Monoclinic Ba2SrMn6O15 from first principles

The starting structure is that of BaTi2O5 (C2/m), with Ti replaced by Mn, and the Ba on one of its sites replaced by Sr.

Method
VASP relaxed the atoms and the lattice in PBE+U, with PBE PAW potentials (O, Mn_pv, Sr_sv, Ba_sv_GW), a 520 eV cutoff, Gaussian smearing of 0.05 eV, U = 3.9 eV on Mn d and 6×6×3 k-points along the computed cell's own vectors. r2SCAN was run once at that geometry, with no U, from the same starting spins. The spins are collinear and spin–orbit coupling is left out, so no moment has an orbital part. An atom's moment is the part within a sphere round it, so the atoms' moments needn't add up to the cell's. In a test, such moments on V to Ni lay typically 0.2 to 0.4 μB from measured ordered moments. In a test, a search of spin orders like the one below ended with antiparallel spins for three in four known antiferromagnets, and with parallel ones for seven in eight ferromagnets.

Computing times, on virtual CPUs of a shared server
Method | k-points | Work | Runs | Total CPU time
PBE+U (VASP) | 6×6×3 | 1 cell of 24 atoms, relaxed | 6 | 10 h
r2SCAN (VASP) | 6×6×3 | 1 cell of 24 atoms, fixed geometry | 1 | 2.6 h
A total includes any relaxation, mostly from another method's geometry, and further runs for band edges, spin states, other properties or references, whose cells and meshes can differ.

In a metal, r2SCAN tends to overstate moments. The PBE+U formation energy is against the pure elements, each relaxed by the same method but with no U on Mn. It includes the fitted corrections of Wang et al. (2021) that the Materials Project uses: −0.687 eV for each O and −1.668 eV for each Mn. In a test on known compounds, such values lay typically 0.05 eV per atom from measured enthalpies, and over 0.18 in one case of ten. It doesn't show whether the crystal is stable against other compounds.

Structure
The crystal is monoclinic, C2/m (No. 12), with a = 16.693 Å, b = 3.900 Å, c = 9.232 Å, β = 103.7°. These and the sites are of the conventional cell, and the computed one has 24 atoms.

Element | Site | Position | Spin moment in PBE+U (μB) | Spin moment in r2SCAN (μB)
O | 2a | 0, 0, 0 | −0.12 | 0.13
O | 4i | 0.0537, 0, 0.6917 | −0.05 | 0.05
O | 4i | 0.7916, 0, 0.1304 | −0.05 | 0.10
O | 4i | 0.2641, 0, 0.6007 | −0.13 | −0.05
O | 4i | 0.3268, 0, 0.3458 | −0.12 | −0.02
O | 4i | 0.5299, 0, 0.2127 | −0.16 | 0.06
O | 4i | 0.1094, 0, 0.4280 | −0.10 | 0.00
O | 4i | 0.1519, 0, 0.1855 | −0.11 | 0.01
Mn | 4i | 0.1610, 0, 0.6796 | 3.04 | 2.73
Mn | 4i | 0.2133, 0, 0.3790 | 3.34 | 2.99
Mn | 4i | 0.0447, 0, 0.2194 | 3.27 | 2.91
Sr | 2d | 0, 1/2, 1/2 | 0.01 | 0.00
Ba | 4i | 0.3716, 0, 0.0221 | 0.00 | 0.01

Results
Property | Method and value
Net spin moment of the 24-atom cell | PBE+U gives 18.00 μB, r2SCAN gives 18.27 μB
Formation energy | PBE+U gives −2.179 eV/atom
Volume | PBE+U gives 12.16 Å³ per atom

In PBE+U the state given has parallel spins, and no gap or one of under 0.1 eV. Its spins started with sizes of 5 μB on Mn. The crystal was first relaxed from a start with parallel spins, and two other patterns of signs were then tried at that geometry. The first state is the one given. The nearest other had antiparallel spins that cancel, and lay 20 meV per atom of Mn above it. An order that wasn't tried may lie lower. The relaxation kept the symmetry of the atoms and their starting spins. Any distortions of under 0.02 Å were then averaged out.